Relaxed structures: Cd3ZnSe4

In Cd3ZnSe4, one Zn atom in 4 was replaced by Ag or In. All runs used one cell of 32 atoms, in which the atoms and the lattice relaxed.

Ag substituting for Zn in Cd3ZnSe4 (P-43m), 1 in 4, relaxed in PBEsol (VASP):
{"group": "I-43m", "cell": {"a": 11.977}, "sites": [["Ag", "2a", 0, 0, 0], ["Cd", "24g", 0.0018, 0.2514, 0.7486], ["Se", "8c", 0.1243, 0.1243, 0.8757], ["Se", "24g", 0.1177, 0.1177, 0.3797], ["Zn", "6b", 0, 0, 0.5]]}

In substituting for Zn in Cd3ZnSe4 (P-43m), 1 in 4, relaxed in PBEsol (VASP):
{"group": "I-43m", "cell": {"a": 12.052}, "sites": [["Cd", "24g", 0.002, 0.2538, 0.2538], ["In", "2a", 0, 0, 0], ["Se", "8c", 0.1269, 0.1269, 0.8731], ["Se", "24g", 0.1177, 0.1177, 0.3804], ["Zn", "6b", 0, 0, 0.5]]}
